Crystal record: Mg12CdAgIn2 (I4/mmm)

This crystal was built from Mg6AgIn (P4/mmm; itself made from Zr3Cd by substitution) by replacing 50% of the Ag by Cd in an ordered pattern.

The DFT code relaxed the cell in PBE, with the DFT code's soft PAW datasets, plane waves to 420 eV, Gaussian smearing of 0.1 eV. A copy was also relaxed with the machine-learned potential MACE-MPA-0.

Computing times, on virtual CPUs of a shared Intel Xeon (Granite Rapids) server
Method | k-points | One run
PBE | 6×6×6 | 3.6 min on 1 CPU
r2SCAN | 6×6×6 | 93 s on 1 CPU
MACE-MPA-0 | n/a | under 1 s on 1 CPU
One run is the wall time to compute the 16-atom cell from scratch, at fixed geometry with those k-points, plus any analysis of its bands, orbitals and charges, which differs between methods.

The density of states is a broadened average over interpolated bands, and can be 20% or more from the value at the Fermi level itself. The k-mesh alone can make changes of about 3% in the density of states, so its trend here is hardly resolved.

The crystal is tetragonal (I4/mmm). Its primitive cell in POSCAR format:
Mg12CdAgIn2
1.0
-4.4466 4.4466 0
-4.4466 -4.4466 0
4.4466 0 8.9225
Mg Cd Ag In
12 1 1 2
Direct
0 0.5 0
0.5 0 0
0.375 0.8687 0.2436
0.8687 0.375 0.2436
0.8687 0.8687 0.2436
0.375 0.375 0.2436
0.25 0.75 0.5
0.75 0.25 0.5
0.625 0.1313 0.7564
0.1313 0.625 0.7564
0.1313 0.1313 0.7564
0.625 0.625 0.7564
0 0 0
0.5 0.5 0
0.2485 0.2485 0.4969
0.7515 0.7515 0.5031

Formation energy (eV/atom): PBE gives −0.079, MACE-MPA-0 gives −0.077
Volume per atom (Å³): PBE gives 22.05, MACE-MPA-0 gives 21.95
Bulk modulus (GPa): MACE-MPA-0 gives 39
Density of states within 0.4 eV of E_F (states/eV per atom): PBE gives 0.41

It has no band gap in PBE.

At 0 K, MACE-MPA-0 finds no imaginary vibration in a supercell of 64 atoms.